Relaxed structures: PtNiSi

In PtNiSi, a fraction x of the Ni atoms was replaced by Pd. Every composition used one cell of 12 atoms with 4 of these sites, and the atoms and the lattice relaxed.

PtNiSi (P4/nmm), relaxed in HSEsol+SOC:
{"group": "P4/nmm", "origin": 2, "cell": {"a": 3.513, "c": 5.951}, "sites": [["Ni", "2a", 0.25, 0.75, 0], ["Pt", "2c", 0.25, 0.25, 0.6359], ["Si", "2c", 0.25, 0.25, 0.2422]]}

Pt4Ni3PdSi4 (I-42m), relaxed in PBEsol:
{"group": "I-42m", "cell": {"a": 5.069, "c": 12.141}, "sites": [["Ni", "2b", 0, 0, 0.5], ["Ni", "4c", 0, 0.5, 0], ["Pd", "2a", 0, 0, 0], ["Pt", "8i", 0.2465, 0.2465, 0.3167], ["Si", "8i", 0.2403, 0.2403, 0.624]]}

Pt2NiPdSi2 (P-4m2), relaxed in r2SCAN:
{"group": "P-4m2", "cell": {"a": 3.635, "c": 6.169}, "sites": [["Ni", "1b", 0.5, 0.5, 0], ["Pd", "1a", 0, 0, 0], ["Pt", "2g", 0, 0.5, 0.3701], ["Si", "2g", 0, 0.5, 0.7472]]}

Pt2NiPdSi2 (P-4m2), relaxed in PBEsol:
{"group": "P-4m2", "cell": {"a": 3.616, "c": 6.163}, "sites": [["Ni", "1b", 0.5, 0.5, 0], ["Pd", "1a", 0, 0, 0], ["Pt", "2g", 0, 0.5, 0.3695], ["Si", "2g", 0, 0.5, 0.747]]}

Pt2NiPdSi2 (P-4m2), relaxed in HSEsol+SOC:
{"group": "P-4m2", "cell": {"a": 3.591, "c": 6.123}, "sites": [["Ni", "1b", 0.5, 0.5, 0], ["Pd", "1a", 0, 0, 0], ["Pt", "2g", 0, 0.5, 0.3711], ["Si", "2g", 0, 0.5, 0.7484]]}

Pt2NiPdSi2 (P-4m2), relaxed in HSE06:
{"group": "P-4m2", "cell": {"a": 3.62, "c": 6.161}, "sites": [["Ni", "1b", 0.5, 0.5, 0], ["Pd", "1a", 0, 0, 0], ["Pt", "2g", 0, 0.5, 0.3718], ["Si", "2g", 0, 0.5, 0.7486]]}

PtPdSi (P4/nmm), relaxed in HSEsol+SOC:
{"group": "P4/nmm", "origin": 2, "cell": {"a": 3.696, "c": 6.191}, "sites": [["Pd", "2a", 0.25, 0.75, 0], ["Pt", "2c", 0.25, 0.25, 0.6242], ["Si", "2c", 0.25, 0.25, 0.2562]]}
